Relaxed structures: BaPdGe3

A uniaxial stress strained BaPdGe3 along [110]. Positive strain is tensile. The atoms and the rest of the lattice relaxed, so that the only stress is the imposed one.

BaPdGe3 (I4mm), relaxed in r2SCAN+D3(BJ)-ATM (our DFT code):
{"group": "I4mm", "cell": {"a": 4.564, "c": 10.325}, "sites": [["Ba", "2a", 0, 0, 0.9994], ["Ge", "2a", 0, 0, 0.3947], ["Ge", "4b", 0, 0.5, 0.2523], ["Pd", "2a", 0, 0, 0.6457]]}

BaPdGe3 (I4mm), relaxed in MS0 (VASP):
{"group": "I4mm", "cell": {"a": 4.555, "c": 10.334}, "sites": [["Ba", "2a", 0, 0, 0.9983], ["Ge", "2a", 0, 0, 0.397], ["Ge", "4b", 0, 0.5, 0.2515], ["Pd", "2a", 0, 0, 0.646]]}

BaPdGe3 (I4mm), relaxed in HISS (our DFT code):
{"group": "I4mm", "cell": {"a": 4.547, "c": 10.391}, "sites": [["Ba", "2a", 0, 0, 0.9993], ["Ge", "2a", 0, 0, 0.3945], ["Ge", "4b", 0, 0.5, 0.2525], ["Pd", "2a", 0, 0, 0.6455]]}

BaPdGe3 (I4mm), relaxed in optB88-vdW (SIESTA):
{"group": "I4mm", "cell": {"a": 4.66, "c": 10.461}, "sites": [["Ba", "2a", 0, 0, 0.0004], ["Ge", "2a", 0, 0, 0.3952], ["Ge", "4b", 0, 0.5, 0.252], ["Pd", "2a", 0, 0, 0.6447]]}

BaPdGe3 (I4mm), -1% uniaxial strain along [110], relaxed in r2SCAN (our DFT code):
{"group": "Fmm2", "cell": {"a": 6.426, "b": 6.508, "c": 10.391}, "sites": [["Ba", "4a", 0, 0, 0.0006], ["Ge", "4a", 0, 0, 0.6056], ["Ge", "8b", 0.25, 0.25, 0.2476], ["Pd", "4a", 0, 0, 0.3543]]}

BaPdGe3 (I4mm), -1% uniaxial strain along [110], relaxed in PBEsol (our DFT code):
{"group": "Fmm2", "cell": {"a": 6.359, "b": 6.437, "c": 10.285}, "sites": [["Ba", "4a", 0, 0, 0.0017], ["Ge", "4a", 0, 0, 0.6031], ["Ge", "8b", 0.25, 0.25, 0.2478], ["Pd", "4a", 0, 0, 0.3554]]}

BaPdGe3 (I4mm), -1% uniaxial strain along [110], relaxed in LDA (VASP):
{"group": "Fmm2", "cell": {"a": 6.323, "b": 6.4, "c": 10.204}, "sites": [["Ba", "4a", 0, 0, 0.0022], ["Ge", "4a", 0, 0, 0.602], ["Ge", "8b", 0.25, 0.25, 0.2482], ["Pd", "4a", 0, 0, 0.3552]]}

BaPdGe3 (I4mm), -1% uniaxial strain along [110], relaxed in r2SCAN+D3(BJ)-ATM (our DFT code):
{"group": "Fmm2", "cell": {"a": 6.39, "b": 6.472, "c": 10.36}, "sites": [["Ba", "4a", 0, 0, 0.0007], ["Ge", "4a", 0, 0, 0.6051], ["Ge", "8b", 0.25, 0.25, 0.2476], ["Pd", "4a", 0, 0, 0.3547]]}

BaPdGe3 (I4mm), -1% uniaxial strain along [110], relaxed in MS0 (VASP):
{"group": "Fmm2", "cell": {"a": 6.377, "b": 6.474, "c": 10.357}, "sites": [["Ba", "4a", 0, 0, 0.0017], ["Ge", "4a", 0, 0, 0.6029], ["Ge", "8b", 0.25, 0.25, 0.2485], ["Pd", "4a", 0, 0, 0.3541]]}

BaPdGe3 (I4mm), -1% uniaxial strain along [110], relaxed in HISS (our DFT code):
{"group": "Fmm2", "cell": {"a": 6.366, "b": 6.442, "c": 10.429}, "sites": [["Ba", "4a", 0, 0, 0.0008], ["Ge", "4a", 0, 0, 0.6053], ["Ge", "8b", 0.25, 0.25, 0.2473], ["Pd", "4a", 0, 0, 0.355]]}

BaPdGe3 (I4mm), -1% uniaxial strain along [110], relaxed in optB88-vdW (SIESTA):
{"group": "Fmm2", "cell": {"a": 6.524, "b": 6.607, "c": 10.491}, "sites": [["Ba", "4a", 0, 0, 0.9997], ["Ge", "4a", 0, 0, 0.6046], ["Ge", "8b", 0.25, 0.25, 0.2479], ["Pd", "4a", 0, 0, 0.3557]]}

BaPdGe3 (I4mm), -2% uniaxial strain along [110], relaxed in r2SCAN (our DFT code):
{"group": "Fmm2", "cell": {"a": 6.361, "b": 6.524, "c": 10.429}, "sites": [["Ba", "4a", 0, 0, 0.0007], ["Ge", "4a", 0, 0, 0.6054], ["Ge", "8b", 0.25, 0.25, 0.2475], ["Pd", "4a", 0, 0, 0.3547]]}

BaPdGe3 (I4mm), -2% uniaxial strain along [110], relaxed in PBEsol (our DFT code):
{"group": "Fmm2", "cell": {"a": 6.294, "b": 6.451, "c": 10.326}, "sites": [["Ba", "4a", 0, 0, 0.0019], ["Ge", "4a", 0, 0, 0.6027], ["Ge", "8b", 0.25, 0.25, 0.2476], ["Pd", "4a", 0, 0, 0.3558]]}

BaPdGe3 (I4mm), -2% uniaxial strain along [110], relaxed in LDA (VASP):
{"group": "Fmm2", "cell": {"a": 6.259, "b": 6.414, "c": 10.246}, "sites": [["Ba", "4a", 0, 0, 0.0023], ["Ge", "4a", 0, 0, 0.6016], ["Ge", "8b", 0.25, 0.25, 0.248], ["Pd", "4a", 0, 0, 0.3556]]}

BaPdGe3 (I4mm), -2% uniaxial strain along [110], relaxed in r2SCAN+D3(BJ)-ATM (our DFT code):
{"group": "Fmm2", "cell": {"a": 6.325, "b": 6.489, "c": 10.397}, "sites": [["Ba", "4a", 0, 0, 0.0008], ["Ge", "4a", 0, 0, 0.6049], ["Ge", "8b", 0.25, 0.25, 0.2474], ["Pd", "4a", 0, 0, 0.3552]]}

BaPdGe3 (I4mm), -2% uniaxial strain along [110], relaxed in MS0 (VASP):
{"group": "Fmm2", "cell": {"a": 6.312, "b": 6.493, "c": 10.388}, "sites": [["Ba", "4a", 0, 0, 0.0014], ["Ge", "4a", 0, 0, 0.6031], ["Ge", "8b", 0.25, 0.25, 0.2484], ["Pd", "4a", 0, 0, 0.3543]]}

BaPdGe3 (I4mm), -2% uniaxial strain along [110], relaxed in HISS (our DFT code):
{"group": "Fmm2", "cell": {"a": 6.301, "b": 6.454, "c": 10.471}, "sites": [["Ba", "4a", 0, 0, 0.0009], ["Ge", "4a", 0, 0, 0.6051], ["Ge", "8b", 0.25, 0.25, 0.2471], ["Pd", "4a", 0, 0, 0.3556]]}

BaPdGe3 (I4mm), -2% uniaxial strain along [110], relaxed in optB88-vdW (SIESTA):
{"group": "Fmm2", "cell": {"a": 6.458, "b": 6.625, "c": 10.525}, "sites": [["Ba", "4a", 0, 0, 0.9997], ["Ge", "4a", 0, 0, 0.6043], ["Ge", "8b", 0.25, 0.25, 0.2477], ["Pd", "4a", 0, 0, 0.3562]]}

BaPdGe3 (I4mm), -3% uniaxial strain along [110], relaxed in r2SCAN (our DFT code):
{"group": "Fmm2", "cell": {"a": 6.296, "b": 6.54, "c": 10.472}, "sites": [["Ba", "4a", 0, 0, 0.0008], ["Ge", "4a", 0, 0, 0.6052], ["Ge", "8b", 0.25, 0.25, 0.2473], ["Pd", "4a", 0, 0, 0.355]]}

BaPdGe3 (I4mm), -3% uniaxial strain along [110], relaxed in PBEsol (our DFT code):
{"group": "Fmm2", "cell": {"a": 6.23, "b": 6.466, "c": 10.366}, "sites": [["Ba", "4a", 0, 0, 0.002], ["Ge", "4a", 0, 0, 0.6024], ["Ge", "8b", 0.25, 0.25, 0.2475], ["Pd", "4a", 0, 0, 0.3563]]}

BaPdGe3 (I4mm), -3% uniaxial strain along [110], relaxed in LDA (VASP):
{"group": "Fmm2", "cell": {"a": 6.195, "b": 6.43, "c": 10.285}, "sites": [["Ba", "4a", 0, 0, 0.0024], ["Ge", "4a", 0, 0, 0.6014], ["Ge", "8b", 0.25, 0.25, 0.2479], ["Pd", "4a", 0, 0, 0.3561]]}

BaPdGe3 (I4mm), -3% uniaxial strain along [110], relaxed in r2SCAN+D3(BJ)-ATM (our DFT code):
{"group": "Fmm2", "cell": {"a": 6.261, "b": 6.506, "c": 10.435}, "sites": [["Ba", "4a", 0, 0, 0.0008], ["Ge", "4a", 0, 0, 0.6048], ["Ge", "8b", 0.25, 0.25, 0.2473], ["Pd", "4a", 0, 0, 0.3556]]}

BaPdGe3 (I4mm), -3% uniaxial strain along [110], relaxed in MS0 (VASP):
{"group": "Fmm2", "cell": {"a": 6.248, "b": 6.511, "c": 10.422}, "sites": [["Ba", "4a", 0, 0, 0.0013], ["Ge", "4a", 0, 0, 0.6029], ["Ge", "8b", 0.25, 0.25, 0.2485], ["Pd", "4a", 0, 0, 0.3545]]}

BaPdGe3 (I4mm), -3% uniaxial strain along [110], relaxed in HISS (our DFT code):
{"group": "Fmm2", "cell": {"a": 6.237, "b": 6.469, "c": 10.513}, "sites": [["Ba", "4a", 0, 0, 0.0009], ["Ge", "4a", 0, 0, 0.605], ["Ge", "8b", 0.25, 0.25, 0.2469], ["Pd", "4a", 0, 0, 0.3561]]}

BaPdGe3 (I4mm), -3% uniaxial strain along [110], relaxed in HSE06 (our DFT code):
{"group": "Fmm2", "cell": {"a": 6.264, "b": 6.5, "c": 10.506}, "sites": [["Ba", "4a", 0, 0, 0.0011], ["Ge", "4a", 0, 0, 0.604], ["Ge", "8b", 0.25, 0.25, 0.2473], ["Pd", "4a", 0, 0, 0.356]]}

BaPdGe3 (I4mm), -3% uniaxial strain along [110], relaxed in optB88-vdW (SIESTA):
{"group": "Fmm2", "cell": {"a": 6.393, "b": 6.647, "c": 10.559}, "sites": [["Ba", "4a", 0, 0, 0.9997], ["Ge", "4a", 0, 0, 0.6042], ["Ge", "8b", 0.25, 0.25, 0.2476], ["Pd", "4a", 0, 0, 0.3566]]}

BaPdGe3 (I4mm), -3% uniaxial strain along [110], other dimensions held, relaxed in r2SCAN (our DFT code):
{"group": "Fmm2", "cell": {"a": 6.296, "b": 6.49, "c": 10.355}, "sites": [["Ba", "4a", 0, 0, 0.0007], ["Ge", "4a", 0, 0, 0.6051], ["Ge", "8b", 0.25, 0.25, 0.2473], ["Pd", "4a", 0, 0, 0.3554]]}

BaPdGe3 (I4mm), -3% uniaxial strain along [110], other dimensions held, relaxed in PBEsol (our DFT code):
{"group": "Fmm2", "cell": {"a": 6.23, "b": 6.423, "c": 10.246}, "sites": [["Ba", "4a", 0, 0, 0.0017], ["Ge", "4a", 0, 0, 0.6027], ["Ge", "8b", 0.25, 0.25, 0.2474], ["Pd", "4a", 0, 0, 0.3565]]}

BaPdGe3 (I4mm), -3% uniaxial strain along [110], other dimensions held, relaxed in LDA (VASP):
{"group": "Fmm2", "cell": {"a": 6.195, "b": 6.387, "c": 10.164}, "sites": [["Ba", "4a", 0, 0, 0.0021], ["Ge", "4a", 0, 0, 0.6018], ["Ge", "8b", 0.25, 0.25, 0.2478], ["Pd", "4a", 0, 0, 0.3562]]}

BaPdGe3 (I4mm), -3% uniaxial strain along [110], other dimensions held, relaxed in r2SCAN+D3(BJ)-ATM (our DFT code):
{"group": "Fmm2", "cell": {"a": 6.261, "b": 6.454, "c": 10.325}, "sites": [["Ba", "4a", 0, 0, 0.0007], ["Ge", "4a", 0, 0, 0.6047], ["Ge", "8b", 0.25, 0.25, 0.2472], ["Pd", "4a", 0, 0, 0.356]]}

BaPdGe3 (I4mm), -3% uniaxial strain along [110], other dimensions held, relaxed in MS0 (VASP):
{"group": "Fmm2", "cell": {"a": 6.248, "b": 6.441, "c": 10.334}, "sites": [["Ba", "4a", 0, 0, 0.0015], ["Ge", "4a", 0, 0, 0.603], ["Ge", "8b", 0.25, 0.25, 0.248], ["Pd", "4a", 0, 0, 0.3553]]}

BaPdGe3 (I4mm), -3% uniaxial strain along [110], other dimensions held, relaxed in HISS (our DFT code):
{"group": "Fmm2", "cell": {"a": 6.237, "b": 6.43, "c": 10.391}, "sites": [["Ba", "4a", 0, 0, 0.0008], ["Ge", "4a", 0, 0, 0.6048], ["Ge", "8b", 0.25, 0.25, 0.2468], ["Pd", "4a", 0, 0, 0.3564]]}

BaPdGe3 (I4mm), -3% uniaxial strain along [110], other dimensions held, relaxed in optB88-vdW (SIESTA):
{"group": "Fmm2", "cell": {"a": 6.393, "b": 6.59, "c": 10.459}, "sites": [["Ba", "4a", 0, 0, 0.9995], ["Ge", "4a", 0, 0, 0.6043], ["Ge", "8b", 0.25, 0.25, 0.2476], ["Pd", "4a", 0, 0, 0.3566]]}
